Relaxed structures: InSb3STe5

In InSb3STe5, every Sb atom was replaced by Al, Sc or Bi. Each began in the structure of InSb3STe5, and the atoms and the lattice relaxed within its symmetry.

InSb3STe5 (Cm), relaxed in r2SCAN+rVV10 (our DFT code):
{"group": "Cm", "cell": {"a": 20.385, "b": 4.193, "c": 7.357, "beta": 96.25}, "sites": [["In", "2a", 0.4168, 0, 0.8182], ["S", "2a", 0.4962, 0.5, 0.9673], ["Sb", "2a", 0.0853, 0, 0.7164], ["Sb", "2a", 0.0952, 0.5, 0.1961], ["Sb", "2a", 0.4015, 0.5, 0.3022], ["Te", "2a", 0.1738, 0, 0.3883], ["Te", "2a", 0.1772, 0.5, 0.8928], ["Te", "2a", 0.3241, 0, 0.0959], ["Te", "2a", 0.3316, 0.5, 0.6171], ["Te", "2a", 0.4984, 0, 0.5058]]}

InSb3STe5 (Cm), relaxed in rVV10 (our DFT code):
{"group": "Cm", "cell": {"a": 20.195, "b": 4.301, "c": 7.511, "beta": 96.37}, "sites": [["In", "2a", 0.414, 0, 0.8178], ["S", "2a", 0.4976, 0.5, 0.9698], ["Sb", "2a", 0.0878, 0, 0.718], ["Sb", "2a", 0.0973, 0.5, 0.1969], ["Sb", "2a", 0.3993, 0.5, 0.3012], ["Te", "2a", 0.1786, 0, 0.3889], ["Te", "2a", 0.1814, 0.5, 0.8923], ["Te", "2a", 0.3195, 0, 0.0959], ["Te", "2a", 0.3265, 0.5, 0.6144], ["Te", "2a", 0.498, 0, 0.5046]]}

InSb3STe5 (Cm), relaxed in BEEF-vdW (VASP):
{"group": "Cm", "cell": {"a": 20.853, "b": 4.279, "c": 7.549, "beta": 96.03}, "sites": [["In", "2a", 0.0833, 0.5, 0.1848], ["S", "2a", 0.0023, 0, 0.0374], ["Sb", "2a", 0.0985, 0, 0.6943], ["Sb", "2a", 0.4029, 0, 0.8009], ["Sb", "2a", 0.4172, 0.5, 0.279], ["Te", "2a", 0.0018, 0.5, 0.4945], ["Te", "2a", 0.1685, 0, 0.3841], ["Te", "2a", 0.1737, 0.5, 0.9033], ["Te", "2a", 0.3259, 0, 0.1075], ["Te", "2a", 0.3259, 0.5, 0.6142]]}

InSb3STe5 (Cm), relaxed in optB88-vdW (CP2K):
{"group": "Cm", "cell": {"a": 20.5, "b": 4.295, "c": 7.531, "beta": 96.43}, "sites": [["In", "2a", 0.4158, 0, 0.8191], ["S", "2a", 0.4956, 0.5, 0.9667], ["Sb", "2a", 0.0873, 0, 0.7158], ["Sb", "2a", 0.0961, 0.5, 0.1968], ["Sb", "2a", 0.3999, 0.5, 0.3018], ["Te", "2a", 0.1766, 0, 0.389], ["Te", "2a", 0.1795, 0.5, 0.8935], ["Te", "2a", 0.3217, 0, 0.0948], ["Te", "2a", 0.3294, 0.5, 0.6174], ["Te", "2a", 0.4982, 0, 0.5052]]}

InAl3STe5 (Cm), relaxed in rVV10 (our DFT code):
{"group": "Cm", "cell": {"a": 20.787, "b": 4.234, "c": 7.227, "beta": 101.82}, "sites": [["Al", "2a", 0.0795, 0, 0.1849], ["Al", "2a", 0.3868, 0, 0.3574], ["Al", "2a", 0.3995, 0.5, 0.8728], ["In", "2a", 0.115, 0.5, 0.7043], ["S", "2a", 0.0064, 0, 0.8924], ["Te", "2a", 0.0123, 0.5, 0.3669], ["Te", "2a", 0.1574, 0.5, 0.0955], ["Te", "2a", 0.176, 0, 0.5368], ["Te", "2a", 0.3326, 0, 0.9861], ["Te", "2a", 0.3345, 0.5, 0.5031]]}

InAl3STe5 (Cm), relaxed in BEEF-vdW (VASP):
{"group": "Cm", "cell": {"a": 21.748, "b": 4.232, "c": 7.242, "beta": 101.75}, "sites": [["Al", "2a", 0.0746, 0, 0.1817], ["Al", "2a", 0.3927, 0, 0.3622], ["Al", "2a", 0.4025, 0.5, 0.8769], ["In", "2a", 0.1139, 0.5, 0.6981], ["S", "2a", 0.0038, 0, 0.895], ["Te", "2a", 0.0126, 0.5, 0.369], ["Te", "2a", 0.1481, 0.5, 0.0896], ["Te", "2a", 0.1705, 0, 0.5281], ["Te", "2a", 0.3397, 0, 0.9928], ["Te", "2a", 0.3417, 0.5, 0.5065]]}

InAl3STe5 (Cm), relaxed in optB88-vdW (CP2K):
{"group": "Cm", "cell": {"a": 20.853, "b": 4.215, "c": 7.213, "beta": 100.99}, "sites": [["Al", "2a", 0.0802, 0, 0.1877], ["Al", "2a", 0.3871, 0, 0.3528], ["Al", "2a", 0.4021, 0.5, 0.87], ["In", "2a", 0.1094, 0.5, 0.7077], ["S", "2a", 0.0086, 0, 0.8926], ["Te", "2a", 0.0115, 0.5, 0.3639], ["Te", "2a", 0.1575, 0.5, 0.0961], ["Te", "2a", 0.1726, 0, 0.5416], ["Te", "2a", 0.3349, 0, 0.9839], ["Te", "2a", 0.336, 0.5, 0.5037]]}

InSc3STe5 (Cm), relaxed in rVV10 (our DFT code):
{"group": "Cm", "cell": {"a": 20.62, "b": 4.195, "c": 7.108, "beta": 91.97}, "sites": [["In", "2a", 0.3699, 0, 0.7286], ["S", "2a", 0.0213, 0, 0.0534], ["Sc", "2a", 0.0896, 0.5, 0.2039], ["Sc", "2a", 0.0919, 0, 0.7464], ["Sc", "2a", 0.4312, 0.5, 0.2811], ["Te", "2a", 0.1616, 0, 0.4044], ["Te", "2a", 0.1735, 0.5, 0.8969], ["Te", "2a", 0.312, 0.5, 0.5223], ["Te", "2a", 0.3505, 0, 0.1125], ["Te", "2a", 0.4985, 0, 0.5505]]}

InSc3STe5 (Cm), relaxed in BEEF-vdW (VASP):
{"group": "Cm", "cell": {"a": 21.45, "b": 4.208, "c": 7.129, "beta": 91.75}, "sites": [["In", "2a", 0.3732, 0, 0.7234], ["S", "2a", 0.0218, 0, 0.0582], ["Sc", "2a", 0.0875, 0.5, 0.2074], ["Sc", "2a", 0.0887, 0, 0.7481], ["Sc", "2a", 0.4338, 0.5, 0.2798], ["Te", "2a", 0.1562, 0, 0.408], ["Te", "2a", 0.1664, 0.5, 0.8961], ["Te", "2a", 0.3175, 0.5, 0.5199], ["Te", "2a", 0.3576, 0, 0.1085], ["Te", "2a", 0.4973, 0, 0.5506]]}

InSc3STe5 (Cm), relaxed in optB88-vdW (CP2K):
{"group": "Cm", "cell": {"a": 20.809, "b": 4.178, "c": 7.095, "beta": 92.12}, "sites": [["In", "2a", 0.3725, 0, 0.7279], ["S", "2a", 0.021, 0, 0.0539], ["Sc", "2a", 0.0882, 0.5, 0.2044], ["Sc", "2a", 0.0908, 0, 0.7465], ["Sc", "2a", 0.432, 0.5, 0.2806], ["Te", "2a", 0.1593, 0, 0.4054], ["Te", "2a", 0.1707, 0.5, 0.8983], ["Te", "2a", 0.3141, 0.5, 0.5223], ["Te", "2a", 0.3527, 0, 0.1118], ["Te", "2a", 0.4988, 0, 0.5488]]}

InBi3STe5 (Cm), relaxed in rVV10 (our DFT code):
{"group": "Cm", "cell": {"a": 20.895, "b": 4.45, "c": 7.525, "beta": 93.03}, "sites": [["Bi", "2a", 0.0906, 0.5, 0.1971], ["Bi", "2a", 0.0994, 0, 0.7214], ["Bi", "2a", 0.4184, 0.5, 0.2781], ["In", "2a", 0.3764, 0, 0.7438], ["S", "2a", 0.0144, 0, 0.0376], ["Te", "2a", 0.1767, 0, 0.3899], ["Te", "2a", 0.1845, 0.5, 0.9033], ["Te", "2a", 0.3106, 0.5, 0.574], ["Te", "2a", 0.3341, 0, 0.0997], ["Te", "2a", 0.4949, 0, 0.5552]]}

InBi3STe5 (Cm), relaxed in BEEF-vdW (VASP):
{"group": "Cm", "cell": {"a": 22.154, "b": 4.45, "c": 7.555, "beta": 92.17}, "sites": [["Bi", "2a", 0.0891, 0.5, 0.2054], ["Bi", "2a", 0.0935, 0, 0.7223], ["Bi", "2a", 0.424, 0.5, 0.2751], ["In", "2a", 0.3777, 0, 0.7306], ["S", "2a", 0.0178, 0, 0.0523], ["Te", "2a", 0.1693, 0, 0.3974], ["Te", "2a", 0.173, 0.5, 0.8989], ["Te", "2a", 0.3162, 0.5, 0.5671], ["Te", "2a", 0.3464, 0, 0.094], ["Te", "2a", 0.493, 0, 0.5569]]}

InBi3STe5 (Cm), relaxed in optB88-vdW (CP2K):
{"group": "Cm", "cell": {"a": 21.186, "b": 4.457, "c": 7.554, "beta": 93.04}, "sites": [["Bi", "2a", 0.0896, 0.5, 0.1959], ["Bi", "2a", 0.0989, 0, 0.7183], ["Bi", "2a", 0.4193, 0.5, 0.2777], ["In", "2a", 0.3778, 0, 0.7447], ["S", "2a", 0.014, 0, 0.0382], ["Te", "2a", 0.175, 0, 0.3899], ["Te", "2a", 0.1822, 0.5, 0.9028], ["Te", "2a", 0.3128, 0.5, 0.5769], ["Te", "2a", 0.3361, 0, 0.0992], ["Te", "2a", 0.4944, 0, 0.5565]]}

InAl3STe5 (Cm), held on the lattice of InSb3STe5, relaxed in r2SCAN+rVV10 (our DFT code):
{"group": "Cm", "cell": {"a": 20.382, "b": 4.194, "c": 7.355, "beta": 96.26}, "sites": [["Al", "2a", 0.0958, 0, 0.9306], ["Al", "2a", 0.1144, 0.5, 0.4263], ["Al", "2a", 0.4199, 0.5, 0.1336], ["In", "2a", 0.3939, 0, 0.6383], ["S", "2a", 0.488, 0.5, 0.8864], ["Te", "2a", 0.1611, 0.5, 0.0995], ["Te", "2a", 0.1625, 0, 0.6247], ["Te", "2a", 0.3322, 0.5, 0.4232], ["Te", "2a", 0.3438, 0, 0.9779], ["Te", "2a", 0.4884, 0, 0.3595]]}

InAl3STe5 (Cm), held on the lattice of InSb3STe5, relaxed in rVV10 (our DFT code):
{"group": "Cm", "cell": {"a": 20.19, "b": 4.301, "c": 7.509, "beta": 96.38}, "sites": [["Al", "2a", 0.0975, 0, 0.9306], ["Al", "2a", 0.1172, 0.5, 0.4274], ["Al", "2a", 0.4202, 0.5, 0.1314], ["In", "2a", 0.3901, 0, 0.6377], ["S", "2a", 0.4876, 0.5, 0.8862], ["Te", "2a", 0.1637, 0.5, 0.0986], ["Te", "2a", 0.1658, 0, 0.6253], ["Te", "2a", 0.3284, 0.5, 0.4214], ["Te", "2a", 0.3414, 0, 0.9816], ["Te", "2a", 0.4882, 0, 0.3598]]}

InAl3STe5 (Cm), held on the lattice of InSb3STe5, relaxed in BEEF-vdW (VASP):
{"group": "Cm", "cell": {"a": 20.86, "b": 4.279, "c": 7.546, "beta": 96.05}, "sites": [["Al", "2a", 0.0969, 0, 0.9445], ["Al", "2a", 0.1114, 0.5, 0.4365], ["Al", "2a", 0.4246, 0.5, 0.1249], ["In", "2a", 0.3881, 0, 0.6207], ["S", "2a", 0.492, 0.5, 0.8934], ["Te", "2a", 0.1593, 0, 0.6323], ["Te", "2a", 0.16, 0.5, 0.1134], ["Te", "2a", 0.3314, 0.5, 0.4041], ["Te", "2a", 0.3491, 0, 0.9715], ["Te", "2a", 0.4872, 0, 0.3587]]}

InAl3STe5 (Cm), held on the lattice of InSb3STe5, relaxed in optB88-vdW (CP2K):
{"group": "Cm", "cell": {"a": 20.502, "b": 4.295, "c": 7.53, "beta": 96.44}, "sites": [["Al", "2a", 0.0964, 0, 0.9347], ["Al", "2a", 0.1145, 0.5, 0.4298], ["Al", "2a", 0.4217, 0.5, 0.1281], ["In", "2a", 0.3916, 0, 0.6341], ["S", "2a", 0.4887, 0.5, 0.8871], ["Te", "2a", 0.1617, 0.5, 0.1037], ["Te", "2a", 0.1628, 0, 0.6274], ["Te", "2a", 0.3304, 0.5, 0.4194], ["Te", "2a", 0.3441, 0, 0.9777], ["Te", "2a", 0.4881, 0, 0.358]]}
